Trigonal AgAuCd2Bi2 from first principles

AgAuCd2Bi2 was built from AgAuCd2Sb2 (R3m; itself made from AuCdSb by substitution) by replacing Sb by Bi.

Method
VASP relaxed the cell in PBE, with PBE PAW potentials (Ag, Cd, Au, Bi_d), a 450 eV cutoff, Gaussian smearing of 0.1 eV. A copy was also relaxed with the machine-learned potential PET-OMat-S.

Computing times, on virtual CPUs of a shared server
Method | k-points | One run
PBE (VASP) | 9×9×9 | 4 min on 1 CPU
SCAN (VASP) | 9×9×9 | 4.5 min on 4 CPUs
PET-OMat-S | n/a | under 1 s on 1 CPU
One run is the wall time to compute the 6-atom cell from scratch, at fixed geometry with those k-points, plus any analysis of its bands, orbitals and charges, which differs between methods.

The density of states is a broadened average over interpolated bands, and can be 20% or more from the value at the Fermi level itself.

Structure
The crystal is trigonal (R3m). Its primitive cell in JSON:
{"lattice_angstrom": [[-4.8309, 0.0, 0.0], [2.4155, -4.1837, 0.0], [2.4155, 1.3946, 7.8589]], "species": ["Ag", "Cd", "Cd", "Bi", "Bi", "Au"], "fractional": [[0.2506, 0.6253, 0.8759], [0.5001, 0.25, 0.7501], [0.501, 0.7505, 0.2516], [0.9988, 0.9994, 0.9982], [0.9998, 0.4999, 0.4996], [0.2497, 0.1249, 0.3746]]}

Stability
At 0 K, PET-OMat-S finds a vibration that is very soft or unstable.

Properties
Method | Formation energy (eV/atom) | Volume per atom (Å³) | Density of states at E_F (states/eV per atom)
PBE | −0.029 | 26.47 | 0.37
PET-OMat-S | −0.004 | 26.44 | n/a

It has no band gap in PBE.